Relaxed structures: Ta5Al3C

In Ta5Al3C, one Al atom in 18 was replaced by Zn or In. All runs used one cell of 54 atoms, in which the atoms and the lattice relaxed.

Ta5Al3C (P-31m), relaxed in r2SCAN:
{"group": "P-31m", "cell": {"a": 7.764, "c": 5.312}, "sites": [["Al", "6k", 0, 0.4087, 0.7498], ["C", "1a", 0, 0, 0], ["C", "1b", 0, 0, 0.5], ["Ta", "2c", "1/3", "2/3", 0], ["Ta", "2d", "1/3", "2/3", 0.5], ["Ta", "6k", 0, 0.2321, 0.2499]]}

Ta5Al3C (P-31m), relaxed in PBEsol:
{"group": "P-31m", "cell": {"a": 7.735, "c": 5.287}, "sites": [["Al", "6k", 0, 0.4083, 0.7498], ["C", "1a", 0, 0, 0], ["C", "1b", 0, 0, 0.5], ["Ta", "2c", "1/3", "2/3", 0], ["Ta", "2d", "1/3", "2/3", 0.5], ["Ta", "6k", 0, 0.2316, 0.2498]]}

Ta5Al3C (P-31m), relaxed in r2SCAN+SOC:
{"group": "P-31m", "cell": {"a": 7.757, "c": 5.318}, "sites": [["Al", "6k", 0, 0.4087, 0.7499], ["C", "1a", 0, 0, 0], ["C", "1b", 0, 0, 0.5], ["Ta", "2c", "1/3", "2/3", 0], ["Ta", "2d", "1/3", "2/3", 0.5], ["Ta", "6k", 0, 0.2321, 0.2499]]}

Ta5Al3C (P-31m), relaxed in HSE06:
{"group": "P-31m", "cell": {"a": 7.753, "c": 5.314}, "sites": [["Al", "6k", 0, 0.4091, 0.7497], ["C", "1a", 0, 0, 0], ["C", "1b", 0, 0, 0.5], ["Ta", "2c", "1/3", "2/3", 0], ["Ta", "2d", "1/3", "2/3", 0.5], ["Ta", "6k", 0, 0.2314, 0.2498]]}

Ta5Al3C (P-31m), relaxed in HISS:
{"group": "P-31m", "cell": {"a": 7.728, "c": 5.304}, "sites": [["Al", "6k", 0, 0.4093, 0.7497], ["C", "1a", 0, 0, 0], ["C", "1b", 0, 0, 0.5], ["Ta", "2c", "1/3", "2/3", 0], ["Ta", "2d", "1/3", "2/3", 0.5], ["Ta", "6k", 0, 0.2317, 0.2498]]}

Zn substituting for Al in Ta5Al3C (P-31m), 1 in 18, relaxed in r2SCAN:
54
Lattice="7.7553 0 5.313 -3.878 6.7185 5.3135 -3.878 -6.7185 5.3135" pbc="T T T"
Ta -0.894 -1.56 1.331
Ta 1.815 0 1.331
Ta -0.894 1.56 1.331
C 0.006 0 2.657
Al -1.581 -2.752 3.992
Ta 0.902 -1.559 3.988
Ta -1.799 0 3.986
Al 3.162 0 4.01
Ta 0.902 1.559 3.988
Al -1.581 2.752 3.992
Ta -3.877 -2.245 5.313
Ta 3.874 -2.241 5.314
C -0.001 0 5.314
Ta -3.877 2.245 5.313
Ta 3.874 2.241 5.314
Al -2.283 -3.975 6.642
Al 1.577 -2.752 6.644
Ta -0.902 -1.559 6.642
Al -3.176 0 6.638
Ta 1.801 0 6.646
Al 4.588 0 6.647
Ta -0.902 1.559 6.642
Al 1.577 2.752 6.644
Al -2.283 3.975 6.642
Ta 0.007 -4.505 7.969
Ta -3.877 -2.244 7.968
Ta 3.875 -2.241 7.973
C 0.002 0 7.97
Ta -3.877 2.244 7.968
Ta 3.875 2.241 7.973
Ta 0.007 4.505 7.969
Al 2.29 -3.976 9.299
Al -1.583 -2.75 9.288
Ta 0.899 -1.563 9.297
Al -4.596 0 9.269
Ta -1.8 0 9.29
Al 3.169 0 9.302
Ta 0.899 1.563 9.297
Al -1.583 2.75 9.288
Al 2.29 3.976 9.299
Ta -3.87 -2.214 10.626
C -7.747 0 10.629
C -0.016 0 10.625
Ta -3.87 2.214 10.626
Ta 1.789 0 11.947
Al 1.579 -2.746 11.956
Ta -0.918 -1.555 11.952
Zn -3.145 0 11.954
Ta -0.918 1.555 11.952
Al 1.579 2.746 11.956
C -0.018 0 13.281
Ta 0.9 -1.558 14.608
Ta -1.799 0 14.62
Ta 0.9 1.558 14.608

Zn substituting for Al in Ta5Al3C (P-31m), 1 in 18, relaxed in PBEsol:
54
Lattice="7.7267 0 5.2871 -3.8636 6.6946 5.2876 -3.8636 -6.6946 5.2876" pbc="T T T"
Ta -0.888 -1.551 1.324
Ta 1.805 0 1.324
Ta -0.888 1.551 1.324
C 0.007 0 2.644
Al -1.573 -2.739 3.973
Ta 0.897 -1.55 3.969
Ta -1.788 0 3.966
Al 3.146 0 3.988
Ta 0.897 1.55 3.969
Al -1.573 2.739 3.973
Ta -3.863 -2.237 5.288
Ta 3.858 -2.231 5.288
C -0.001 0 5.288
Ta -3.863 2.237 5.288
Ta 3.858 2.231 5.288
Al -2.276 -3.964 6.609
Al 1.569 -2.738 6.612
Ta -0.897 -1.549 6.61
Al -3.16 0 6.605
Ta 1.79 0 6.614
Al 4.575 0 6.616
Ta -0.897 1.549 6.61
Al 1.569 2.738 6.612
Al -2.276 3.964 6.609
Ta 0.008 -4.491 7.93
Ta -3.862 -2.235 7.929
Ta 3.86 -2.234 7.935
C 0 0 7.932
Ta -3.862 2.235 7.929
Ta 3.86 2.234 7.935
Ta 0.008 4.491 7.93
Al -1.574 -2.737 9.242
Al -4.583 0 9.226
Ta -1.792 0 9.247
Al -1.574 2.737 9.242
Al 2.283 -3.965 9.255
Ta 0.894 -1.553 9.252
Al 3.154 0 9.256
Ta 0.894 1.553 9.252
Al 2.283 3.965 9.255
Ta -3.854 -2.205 10.575
C -7.719 0 10.577
C -0.015 0 10.574
Ta -3.854 2.205 10.575
Al 1.571 -2.733 11.897
Ta -0.916 -1.545 11.894
Zn -3.13 0 11.896
Ta 1.778 0 11.889
Ta -0.916 1.545 11.894
Al 1.571 2.733 11.897
C -0.016 0 13.216
Ta 0.894 -1.549 14.537
Ta -1.789 0 14.546
Ta 0.894 1.549 14.537

Zn substituting for Al in Ta5Al3C (P-31m), 1 in 18, relaxed in HSE06:
54
Lattice="7.7459 0 5.3147 -3.8735 6.7105 5.3155 -3.8735 -6.7105 5.3155" pbc="T T T"
Ta -0.891 -1.554 1.331
Ta 1.804 0 1.331
Ta -0.891 1.554 1.331
C 0.005 0 2.658
Al -1.582 -2.748 3.991
Ta 0.899 -1.553 3.989
Ta -1.792 0 3.987
Al 3.164 0 4.001
Ta 0.899 1.553 3.989
Al -1.582 2.748 3.991
Ta -3.874 -2.242 5.315
Ta 3.869 -2.238 5.316
C 0 0 5.316
Ta -3.874 2.242 5.315
Ta 3.869 2.238 5.316
Al -2.281 -3.968 6.645
Al 1.578 -2.749 6.647
Ta -0.898 -1.552 6.645
Al -3.174 0 6.642
Ta 1.795 0 6.647
Al 4.581 0 6.649
Ta -0.898 1.552 6.645
Al 1.578 2.749 6.647
Al -2.281 3.968 6.645
Ta 0.004 -4.49 7.973
Ta -3.874 -2.241 7.972
Ta 3.871 -2.238 7.976
C 0.003 0 7.973
Ta -3.874 2.241 7.972
Ta 3.871 2.238 7.976
Ta 0.004 4.49 7.973
Al 2.287 -3.97 9.301
Al -1.584 -2.746 9.294
Ta 0.895 -1.557 9.3
Al -4.585 0 9.282
Ta -1.791 0 9.294
Al 3.167 0 9.304
Ta 0.895 1.557 9.3
Al -1.584 2.746 9.294
Al 2.287 3.97 9.301
Ta -3.868 -2.221 10.63
C -7.738 0 10.633
C -0.015 0 10.63
Ta -3.868 2.221 10.63
Al 1.579 -2.745 11.96
Ta -0.913 -1.551 11.957
Zn -3.15 0 11.958
Ta 1.783 0 11.953
Ta -0.913 1.551 11.957
Al 1.579 2.745 11.96
C -0.016 0 13.285
Ta 0.897 -1.553 14.612
Ta -1.79 0 14.625
Ta 0.897 1.553 14.612

Zn substituting for Al in Ta5Al3C (P-31m), 1 in 18, relaxed in HISS:
54
Lattice="7.7203 0 5.3038 -3.8607 6.688 5.3046 -3.8607 -6.688 5.3046" pbc="T T T"
Ta -0.889 -1.55 1.328
Ta 1.801 0 1.328
Ta -0.889 1.55 1.328
C 0.004 0 2.652
Al -1.577 -2.74 3.984
Ta 0.897 -1.549 3.981
Ta -1.788 0 3.979
Al 3.154 0 3.994
Ta 0.897 1.549 3.981
Al -1.577 2.74 3.984
Ta 3.857 -2.231 5.304
C 0.001 0 5.305
Ta 3.857 2.231 5.304
Al -2.273 -3.954 6.631
Al 1.574 -2.74 6.633
Ta -0.895 -1.548 6.632
Al -3.164 0 6.629
Ta 1.791 0 6.633
Al 4.565 0 6.634
Ta -0.895 1.548 6.632
Al 1.574 2.74 6.633
Al -2.273 3.954 6.631
Ta 0.004 -4.476 7.956
Ta -3.862 -2.234 7.956
Ta 3.858 -2.23 7.959
C 0.003 0 7.957
Ta -3.862 2.234 7.956
Ta 3.858 2.23 7.959
Ta 0.004 4.476 7.956
Al 2.279 -3.956 9.281
Al -1.579 -2.737 9.275
Ta 0.893 -1.554 9.281
Al -4.569 0 9.263
Ta -1.788 0 9.276
Al 3.157 0 9.285
Ta 0.893 1.554 9.281
Al -1.579 2.737 9.275
Al 2.279 3.956 9.281
Ta -3.855 -2.213 10.608
Ta 3.858 -2.234 10.608
C -7.713 0 10.611
C -0.015 0 10.609
Ta -3.855 2.213 10.608
Ta 3.858 2.234 10.608
Al 1.574 -2.737 11.936
Ta -0.911 -1.547 11.932
Zn -3.142 0 11.934
Ta 1.779 0 11.929
Ta -0.911 1.547 11.932
Al 1.574 2.737 11.936
C -0.016 0 13.258
Ta 0.895 -1.549 14.583
Ta -1.786 0 14.594
Ta 0.895 1.549 14.583

In substituting for Al in Ta5Al3C (P-31m), 1 in 18, relaxed in r2SCAN:
54
Lattice="7.7959 0 5.3197 -3.8986 6.7306 5.3207 -3.8986 -6.7306 5.3207" pbc="T T T"
C 0 0 0
Ta -0.914 -1.565 1.329
Ta 1.745 0 1.331
Ta -0.914 1.565 1.329
C -0.017 0 2.663
Al -1.604 -2.739 3.964
Ta 0.903 -1.566 3.996
Ta -1.806 0 3.988
Al 3.186 0 4.003
Ta 0.903 1.566 3.996
Al -1.604 2.739 3.964
Ta -0.032 -4.429 5.306
C -0.003 0 5.319
Ta -0.032 4.429 5.306
Ta -0.905 -1.567 6.647
Al -3.183 0 6.642
Ta 1.802 0 6.65
Ta -0.905 1.567 6.647
Al -2.318 -3.981 6.656
Al 1.599 -2.753 6.65
Al 4.602 0 6.656
Al 1.599 2.753 6.65
Al -2.318 3.981 6.656
Ta -0.026 -4.426 8.001
Ta -3.898 -2.242 7.978
Ta 3.897 -2.25 7.977
C 0.011 0 7.976
Ta -3.898 2.242 7.978
Ta 3.897 2.25 7.977
Ta -0.026 4.426 8.001
Al 2.304 -3.983 9.305
Al -1.609 -2.737 9.339
Ta 0.905 -1.566 9.311
Al -4.607 0 9.302
Ta -1.783 0 9.269
Al 3.189 0 9.307
Ta 0.905 1.566 9.311
Al -1.609 2.737 9.339
Al 2.304 3.983 9.305
Ta 0.002 -4.479 10.645
Ta 3.899 -2.246 10.637
C 0.007 0 10.639
Ta 3.899 2.246 10.637
Ta 0.002 4.479 10.645
Al 1.61 -2.756 11.971
Ta -0.847 -1.585 11.974
In -3.177 0 11.974
Ta 1.822 0 11.967
Ta -0.847 1.585 11.974
Al 1.61 2.756 11.971
C 0.007 0 13.304
Ta 0.911 -1.565 14.625
Ta 0.911 1.565 14.625
Ta -1.786 0 14.676

In substituting for Al in Ta5Al3C (P-31m), 1 in 18, relaxed in PBEsol:
54
Lattice="7.768 0 5.2949 -3.8845 6.7051 5.2956 -3.8845 -6.7051 5.2956" pbc="T T T"
C 0.001 0 0
Ta -0.907 -1.554 1.322
Ta 1.741 0 1.326
Ta -0.907 1.554 1.322
C -0.017 0 2.652
Al -1.596 -2.725 3.945
Al -1.596 2.725 3.945
Ta 0.896 -1.555 3.977
Ta -1.797 0 3.972
Al 3.17 0 3.982
Ta 0.896 1.555 3.977
Ta -0.032 -4.411 5.282
Ta -3.882 -2.237 5.292
C -0.003 0 5.295
Ta -3.882 2.237 5.292
Ta -0.032 4.411 5.282
Al -2.311 -3.969 6.625
Al 1.592 -2.738 6.618
Ta -0.898 -1.557 6.617
Al -3.167 0 6.611
Ta 1.793 0 6.617
Al 4.59 0 6.625
Ta -0.898 1.557 6.617
Al 1.592 2.738 6.618
Al -2.311 3.969 6.625
Ta -3.883 -2.234 7.941
Ta 3.882 -2.242 7.94
C 0.012 0 7.938
Ta -3.883 2.234 7.941
Ta 3.882 2.242 7.94
Ta -0.025 -4.409 7.963
Ta -0.025 4.409 7.963
Ta -1.774 0 9.229
Al 2.298 -3.971 9.263
Al -1.601 -2.724 9.295
Ta 0.899 -1.556 9.267
Al -4.595 0 9.259
Al 3.172 0 9.263
Ta 0.899 1.556 9.267
Al -1.601 2.724 9.295
Al 2.298 3.971 9.263
Ta 0.002 -4.463 10.594
C 0.007 0 10.589
Ta 0.002 4.463 10.594
Al 1.603 -2.743 11.914
Ta -0.844 -1.574 11.918
In -3.161 0 11.917
Ta 1.809 0 11.911
Ta -0.844 1.574 11.918
Al 1.603 2.743 11.914
C 0.008 0 13.242
Ta 0.905 -1.555 14.558
Ta -1.777 0 14.602
Ta 0.905 1.555 14.558

In substituting for Al in Ta5Al3C (P-31m), 1 in 18, relaxed in r2SCAN+SOC:
54
Lattice="7.7883 0 5.3258 -3.8947 6.7245 5.3266 -3.8947 -6.7245 5.3266" pbc="T T T"
C 0 0 0
Ta -0.913 -1.564 1.33
Ta 1.743 0 1.333
Ta -0.913 1.564 1.33
C -0.017 0 2.667
Al -1.602 -2.736 3.968
Ta 0.901 -1.564 4.001
Ta -1.805 0 3.992
Al 3.182 0 4.007
Ta 0.901 1.564 4.001
Al -1.602 2.736 3.968
Ta -0.032 -4.424 5.312
Ta -3.893 -2.244 5.323
C -0.003 0 5.325
Ta -3.893 2.244 5.323
Ta -0.032 4.424 5.312
Al -3.178 0 6.649
Al -2.316 -3.978 6.663
Al 1.597 -2.749 6.657
Ta -0.903 -1.566 6.654
Ta 1.8 0 6.658
Al 4.599 0 6.663
Ta -0.903 1.566 6.654
Al 1.597 2.749 6.657
Al -2.316 3.978 6.663
Ta -0.025 -4.422 8.01
Ta -3.894 -2.24 7.987
Ta 3.893 -2.247 7.986
C 0.011 0 7.985
Ta -3.894 2.24 7.987
Ta 3.893 2.247 7.986
Ta -0.025 4.422 8.01
Al 2.302 -3.98 9.317
Al -1.607 -2.734 9.35
Ta 0.904 -1.565 9.322
Al -4.604 0 9.312
Ta -1.781 0 9.279
Al 3.184 0 9.318
Ta 0.904 1.565 9.322
Al -1.607 2.734 9.35
Al 2.302 3.98 9.317
Ta 0.002 -4.476 10.657
C 0.006 0 10.652
Ta 0.002 4.476 10.657
Al 1.609 -2.753 11.984
Ta -0.846 -1.584 11.988
In -3.173 0 11.986
Ta 1.82 0 11.981
Ta -0.846 1.584 11.988
Al 1.609 2.753 11.984
C 0.007 0 13.319
Ta 0.909 -1.564 14.641
Ta 0.909 1.564 14.641
Ta -1.784 0 14.692

In substituting for Al in Ta5Al3C (P-31m), 1 in 18, relaxed in HSE06:
54
Lattice="7.7853 0 5.3208 -3.8937 6.7206 5.3224 -3.8937 -6.7206 5.3224" pbc="T T T"
C 0 0 0
Ta -0.911 -1.559 1.329
Ta 1.737 0 1.331
Ta -0.911 1.559 1.329
C -0.018 0 2.664
Al -1.603 -2.737 3.966
Ta 0.899 -1.559 3.997
Ta -1.799 0 3.989
Al 3.184 0 4.002
Ta 0.899 1.559 3.997
Al -1.603 2.737 3.966
Ta -0.032 -4.421 5.308
C -0.002 0 5.321
Ta -0.032 4.421 5.308
Ta -0.9 -1.56 6.65
Al -3.18 0 6.643
Ta 1.793 0 6.65
Ta -0.9 1.56 6.65
Al -2.314 -3.973 6.658
Al 1.598 -2.751 6.653
Al 4.593 0 6.657
Al 1.598 2.751 6.653
Al -2.314 3.973 6.658
Ta -0.027 -4.418 8.003
Ta -3.894 -2.238 7.981
Ta 3.892 -2.247 7.98
C 0.012 0 7.978
Ta -3.894 2.238 7.981
Ta 3.892 2.247 7.98
Ta -0.027 4.418 8.003
Al 2.299 -3.976 9.306
Al -1.609 -2.735 9.341
Ta 0.901 -1.56 9.314
Al -4.599 0 9.308
Ta -1.776 0 9.273
Al 3.187 0 9.309
Ta 0.901 1.56 9.314
Al -1.609 2.735 9.341
Al 2.299 3.976 9.306
Ta 0.001 -4.472 10.648
Ta 3.892 -2.244 10.639
C 0.008 0 10.642
Ta 3.892 2.244 10.639
Ta 0.001 4.472 10.648
Al 1.608 -2.754 11.974
Ta -0.845 -1.576 11.977
In -3.178 0 11.978
Ta 1.815 0 11.972
Ta -0.845 1.576 11.977
Al 1.608 2.754 11.974
C 0.009 0 13.308
Ta 0.907 -1.559 14.63
Ta 0.907 1.559 14.63
Ta -1.779 0 14.68

In substituting for Al in Ta5Al3C (P-31m), 1 in 18, relaxed in HISS:
54
Lattice="7.7582 0 5.3091 -3.8805 6.6992 5.3112 -3.8805 -6.6992 5.3112" pbc="T T T"
C 0 0 0
Ta -0.909 -1.555 1.326
Ta 1.732 0 1.328
Ta -0.909 1.555 1.326
C -0.018 0 2.658
Al -1.597 -2.73 3.957
Ta 0.896 -1.555 3.988
Ta -1.794 0 3.981
Al 3.175 0 3.992
Ta 0.896 1.555 3.988
Al -1.597 2.73 3.957
Ta -0.031 -4.407 5.297
C -0.002 0 5.309
Ta -0.031 4.407 5.297
Al -2.306 -3.96 6.645
Al 1.593 -2.742 6.639
Ta -0.898 -1.557 6.635
Al -3.17 0 6.627
Ta 1.789 0 6.635
Al 4.577 0 6.642
Ta -0.898 1.557 6.635
Al 1.593 2.742 6.639
Al -2.306 3.96 6.645
Ta -0.026 -4.405 7.985
Ta -3.882 -2.229 7.964
Ta 3.877 -2.238 7.962
C 0.012 0 7.961
Ta -3.882 2.229 7.964
Ta 3.877 2.238 7.962
Ta -0.026 4.405 7.985
Al 2.29 -3.962 9.286
Al -1.604 -2.727 9.32
Ta 0.898 -1.556 9.295
Al -4.582 0 9.29
Ta -1.772 0 9.254
Al 3.177 0 9.291
Ta 0.898 1.556 9.295
Al -1.604 2.727 9.32
Al 2.29 3.962 9.286
Ta 0 -4.459 10.625
Ta 3.879 -2.237 10.616
C 0.007 0 10.62
Ta 3.879 2.237 10.616
Ta 0 4.459 10.625
Al 1.602 -2.746 11.949
Ta -0.845 -1.571 11.95
Ta 1.811 0 11.947
Ta -0.845 1.571 11.95
Al 1.602 2.746 11.949
In -3.17 0 11.952
C 0.008 0 13.28
Ta 0.904 -1.556 14.599
Ta -1.775 0 14.649
Ta 0.904 1.556 14.599
